Relaxed structures: C

Hydrostatic pressure was applied to C. The atoms and the lattice relaxed at each pressure.

C (Fd-3m), at 3 GPa, relaxed in PBEsol (VASP):
{"group": "Fd-3m", "origin": 2, "cell": {"a": 3.549}, "sites": [["C", "8b", 0.125, 0.125, 0.625]]}

C (Fd-3m), at 3 GPa, relaxed in PBE (Quantum ESPRESSO):
{"group": "Fd-3m", "origin": 2, "cell": {"a": 3.563}, "sites": [["C", "8b", 0.125, 0.125, 0.625]]}

C (Fd-3m), at 3 GPa, relaxed in PBE+D3(BJ) (CP2K):
{"group": "Fd-3m", "origin": 2, "cell": {"a": 3.554}, "sites": [["C", "8b", 0.125, 0.125, 0.625]]}

C (Fd-3m), at 6 GPa, relaxed in PBEsol (VASP):
{"group": "Fd-3m", "origin": 2, "cell": {"a": 3.541}, "sites": [["C", "8b", 0.125, 0.125, 0.625]]}

C (Fd-3m), at 6 GPa, relaxed in PBE (Quantum ESPRESSO):
{"group": "Fd-3m", "origin": 2, "cell": {"a": 3.555}, "sites": [["C", "8b", 0.125, 0.125, 0.625]]}

C (Fd-3m), at 6 GPa, relaxed in PBE+D3(BJ) (CP2K):
{"group": "Fd-3m", "origin": 2, "cell": {"a": 3.547}, "sites": [["C", "8b", 0.125, 0.125, 0.625]]}

C (Fd-3m), at 9 GPa, relaxed in PBEsol (VASP):
{"group": "Fd-3m", "origin": 2, "cell": {"a": 3.534}, "sites": [["C", "8b", 0.125, 0.125, 0.625]]}

C (Fd-3m), at 9 GPa, relaxed in PBE (Quantum ESPRESSO):
{"group": "Fd-3m", "origin": 2, "cell": {"a": 3.547}, "sites": [["C", "8b", 0.125, 0.125, 0.625]]}

C (Fd-3m), at 9 GPa, relaxed in PBE+D3(BJ) (CP2K):
{"group": "Fd-3m", "origin": 2, "cell": {"a": 3.539}, "sites": [["C", "8b", 0.125, 0.125, 0.625]]}

C (Fd-3m), at 12 GPa, relaxed in PBE+D3(BJ) (CP2K):
{"group": "Fd-3m", "origin": 2, "cell": {"a": 3.532}, "sites": [["C", "8b", 0.125, 0.125, 0.625]]}
